Relaxed structures: Nb2V3Mo

Biaxial strain was applied to Nb2V3Mo in the (0001) plane. Positive strain is tensile. Indices refer to the conventional cell of the ordered crystal (R-3m). On the cubic axes of the simpler crystal in which Mo and V aren't told apart, (0001) is of the type {111}. The atoms and the rest of the lattice relaxed, so that the only stress is the imposed one.

Nb2V3Mo (R-3m), relaxed in mBEEF (VASP):
{"group": "R-3m", "cell": {"a": 5.09, "c": 12.322}, "sites": [["Mo", "3a", 0, 0, 0], ["Nb", "6c", 0, 0, 0.3757], ["V", "9d", 0, 0.5, 0.5]]}

Nb2V3Mo (R-3m), relaxed in r2SCAN+SOC (our DFT code):
{"group": "R-3m", "cell": {"a": 5.123, "c": 12.35}, "sites": [["Mo", "3a", 0, 0, 0], ["Nb", "6c", 0, 0, 0.3756], ["V", "9d", 0, 0.5, 0.5]]}

Nb2V3Mo (R-3m), -1% biaxial strain in the (0001) plane, relaxed in r2SCAN (our DFT code):
{"group": "R-3m", "cell": {"a": 5.072, "c": 12.478}, "sites": [["Mo", "3b", 0, 0, 0.5], ["Nb", "6c", 0, 0, 0.1245], ["V", "9e", 0, 0.5, 0]]}

Nb2V3Mo (R-3m), -1% biaxial strain in the (0001) plane, relaxed in PBEsol (our DFT code):
{"group": "R-3m", "cell": {"a": 5.023, "c": 12.436}, "sites": [["Mo", "3a", 0, 0, 0], ["Nb", "6c", 0, 0, 0.3754], ["V", "9d", 0, 0.5, 0.5]]}

Nb2V3Mo (R-3m), -1% biaxial strain in the (0001) plane, relaxed in mBEEF (VASP):
{"group": "R-3m", "cell": {"a": 5.039, "c": 12.445}, "sites": [["Mo", "3a", 0, 0, 0], ["Nb", "6c", 0, 0, 0.3755], ["V", "9d", 0, 0.5, 0.5]]}

Nb2V3Mo (R-3m), -1% biaxial strain in the (0001) plane, relaxed in r2SCAN+SOC (our DFT code):
{"group": "R-3m", "cell": {"a": 5.072, "c": 12.48}, "sites": [["Mo", "3b", 0, 0, 0.5], ["Nb", "6c", 0, 0, 0.1245], ["V", "9e", 0, 0.5, 0]]}

Nb2V3Mo (R-3m), -1% biaxial strain in the (0001) plane, relaxed in HSE06 (our DFT code):
{"group": "R-3m", "cell": {"a": 5.047, "c": 12.408}, "sites": [["Mo", "3b", 0, 0, 0.5], ["Nb", "6c", 0, 0, 0.1243], ["V", "9e", 0, 0.5, 0]]}

Nb2V3Mo (R-3m), -2% biaxial strain in the (0001) plane, relaxed in r2SCAN (our DFT code):
{"group": "R-3m", "cell": {"a": 5.021, "c": 12.613}, "sites": [["Mo", "3a", 0, 0, 0], ["Nb", "6c", 0, 0, 0.3754], ["V", "9d", 0, 0.5, 0.5]]}

Nb2V3Mo (R-3m), -2% biaxial strain in the (0001) plane, relaxed in PBEsol (our DFT code):
{"group": "R-3m", "cell": {"a": 4.973, "c": 12.573}, "sites": [["Mo", "3b", 0, 0, 0.5], ["Nb", "6c", 0, 0, 0.1247], ["V", "9e", 0, 0.5, 0]]}

Nb2V3Mo (R-3m), -2% biaxial strain in the (0001) plane, relaxed in mBEEF (VASP):
{"group": "R-3m", "cell": {"a": 4.988, "c": 12.576}, "sites": [["Mo", "3b", 0, 0, 0.5], ["Nb", "6c", 0, 0, 0.1246], ["V", "9e", 0, 0.5, 0]]}

Nb2V3Mo (R-3m), -2% biaxial strain in the (0001) plane, relaxed in r2SCAN+SOC (our DFT code):
{"group": "R-3m", "cell": {"a": 5.021, "c": 12.615}, "sites": [["Mo", "3b", 0, 0, 0.5], ["Nb", "6c", 0, 0, 0.1246], ["V", "9e", 0, 0.5, 0]]}

Nb2V3Mo (R-3m), -2% biaxial strain in the (0001) plane, relaxed in HSE06 (our DFT code):
{"group": "R-3m", "cell": {"a": 4.996, "c": 12.543}, "sites": [["Mo", "3a", 0, 0, 0], ["Nb", "6c", 0, 0, 0.3756], ["V", "9d", 0, 0.5, 0.5]]}

Nb2V3Mo (R-3m), -3% biaxial strain in the (0001) plane, relaxed in r2SCAN (our DFT code):
{"group": "R-3m", "cell": {"a": 4.97, "c": 12.752}, "sites": [["Mo", "3b", 0, 0, 0.5], ["Nb", "6c", 0, 0, 0.1247], ["V", "9e", 0, 0.5, 0]]}

Nb2V3Mo (R-3m), -3% biaxial strain in the (0001) plane, relaxed in PBEsol (our DFT code):
{"group": "R-3m", "cell": {"a": 4.922, "c": 12.714}, "sites": [["Mo", "3a", 0, 0, 0], ["Nb", "6c", 0, 0, 0.3752], ["V", "9d", 0, 0.5, 0.5]]}

Nb2V3Mo (R-3m), -3% biaxial strain in the (0001) plane, relaxed in mBEEF (VASP):
{"group": "R-3m", "cell": {"a": 4.937, "c": 12.718}, "sites": [["Mo", "3a", 0, 0, 0], ["Nb", "6c", 0, 0, 0.3752], ["V", "9d", 0, 0.5, 0.5]]}

Nb2V3Mo (R-3m), -3% biaxial strain in the (0001) plane, relaxed in r2SCAN+SOC (our DFT code):
{"group": "R-3m", "cell": {"a": 4.969, "c": 12.755}, "sites": [["Mo", "3b", 0, 0, 0.5], ["Nb", "6c", 0, 0, 0.1247], ["V", "9e", 0, 0.5, 0]]}

Nb2V3Mo (R-3m), -3% biaxial strain in the (0001) plane, relaxed in HSE06 (our DFT code):
{"group": "R-3m", "cell": {"a": 4.945, "c": 12.684}, "sites": [["Mo", "3b", 0, 0, 0.5], ["Nb", "6c", 0, 0, 0.1245], ["V", "9e", 0, 0.5, 0]]}

Nb2V3Mo (R-3m), -3% biaxial strain in the (0001) plane, other dimensions held, relaxed in r2SCAN (our DFT code):
{"group": "R-3m", "cell": {"a": 4.97, "c": 12.348}, "sites": [["Mo", "3b", 0, 0, 0.5], ["Nb", "6c", 0, 0, 0.1246], ["V", "9e", 0, 0.5, 0]]}

Nb2V3Mo (R-3m), -3% biaxial strain in the (0001) plane, other dimensions held, relaxed in PBEsol (our DFT code):
{"group": "R-3m", "cell": {"a": 4.922, "c": 12.302}, "sites": [["Mo", "3a", 0, 0, 0], ["Nb", "6c", 0, 0, 0.3754], ["V", "9d", 0, 0.5, 0.5]]}

Nb2V3Mo (R-3m), -3% biaxial strain in the (0001) plane, other dimensions held, relaxed in mBEEF (VASP):
{"group": "R-3m", "cell": {"a": 4.937, "c": 12.322}, "sites": [["Mo", "3a", 0, 0, 0], ["Nb", "6c", 0, 0, 0.3754], ["V", "9d", 0, 0.5, 0.5]]}

Nb2V3Mo (R-3m), -3% biaxial strain in the (0001) plane, other dimensions held, relaxed in r2SCAN+SOC (our DFT code):
{"group": "R-3m", "cell": {"a": 4.969, "c": 12.35}, "sites": [["Mo", "3b", 0, 0, 0.5], ["Nb", "6c", 0, 0, 0.1245], ["V", "9e", 0, 0.5, 0]]}

Nb2V3Mo (R-3m), -3% biaxial strain in the (0001) plane, other dimensions held, relaxed in HSE06 (our DFT code):
{"group": "R-3m", "cell": {"a": 4.945, "c": 12.279}, "sites": [["Mo", "3b", 0, 0, 0.5], ["Nb", "6c", 0, 0, 0.1244], ["V", "9e", 0, 0.5, 0]]}
